Relaxed structures: Ni3Cu5

Biaxial strain was applied to Ni3Cu5 in the (010) plane. Positive strain is tensile. Indices refer to the conventional cell of the ordered crystal (P2/m). On the cubic axes of the simpler crystal in which Ni and Cu aren't told apart, (010) is of the type {110}. The atoms and the rest of the lattice relaxed, so that the only stress is the imposed one.

Ni3Cu5 (P2/m), -1.5% biaxial strain in the (010) plane, relaxed in PBE (VASP):
{"group": "P2/m", "cell": {"a": 4.327, "b": 2.568, "c": 8.28, "beta": 100.02}, "sites": [["Cu", "1b", 0, 0.5, 0], ["Cu", "1c", 0, 0, 0.5], ["Cu", "1h", 0.5, 0.5, 0.5], ["Cu", "2n", 0.2484, 0.5, 0.7519], ["Ni", "1d", 0.5, 0, 0], ["Ni", "2m", 0.254, 0, 0.2489]]}

Ni3Cu5 (P2/m), -0.75% biaxial strain in the (010) plane, relaxed in PBE (VASP):
{"group": "P2/m", "cell": {"a": 4.36, "b": 2.548, "c": 8.343, "beta": 100.02}, "sites": [["Cu", "1b", 0, 0.5, 0], ["Cu", "1c", 0, 0, 0.5], ["Cu", "1h", 0.5, 0.5, 0.5], ["Cu", "2n", 0.2482, 0.5, 0.7521], ["Ni", "1d", 0.5, 0, 0], ["Ni", "2m", 0.2543, 0, 0.2489]]}

Ni3Cu5 (P2/m), +0.75% biaxial strain in the (010) plane, relaxed in PBE (VASP):
{"group": "P2/m", "cell": {"a": 4.425, "b": 2.513, "c": 8.469, "beta": 100.02}, "sites": [["Cu", "1b", 0, 0.5, 0], ["Cu", "1c", 0, 0, 0.5], ["Cu", "1h", 0.5, 0.5, 0.5], ["Cu", "2n", 0.2478, 0.5, 0.7525], ["Ni", "1d", 0.5, 0, 0], ["Ni", "2m", 0.2548, 0, 0.2489]]}

Ni3Cu5 (P2/m), +1.5% biaxial strain in the (010) plane, relaxed in PBE (VASP):
{"group": "P2/m", "cell": {"a": 4.458, "b": 2.499, "c": 8.532, "beta": 100.02}, "sites": [["Cu", "1b", 0, 0.5, 0], ["Cu", "1c", 0, 0, 0.5], ["Cu", "1h", 0.5, 0.5, 0.5], ["Cu", "2n", 0.2477, 0.5, 0.7527], ["Ni", "1d", 0.5, 0, 0], ["Ni", "2m", 0.255, 0, 0.2489]]}

Ni3Cu5 (P2/m), +1.5% biaxial strain in the (010) plane, other dimensions held, relaxed in PBE (VASP):
{"group": "P2/m", "cell": {"a": 4.458, "b": 2.529, "c": 8.532, "beta": 100.02}, "sites": [["Cu", "1b", 0, 0.5, 0], ["Cu", "1c", 0, 0, 0.5], ["Cu", "1h", 0.5, 0.5, 0.5], ["Cu", "2n", 0.2479, 0.5, 0.7527], ["Ni", "1d", 0.5, 0, 0], ["Ni", "2m", 0.255, 0, 0.2488]]}
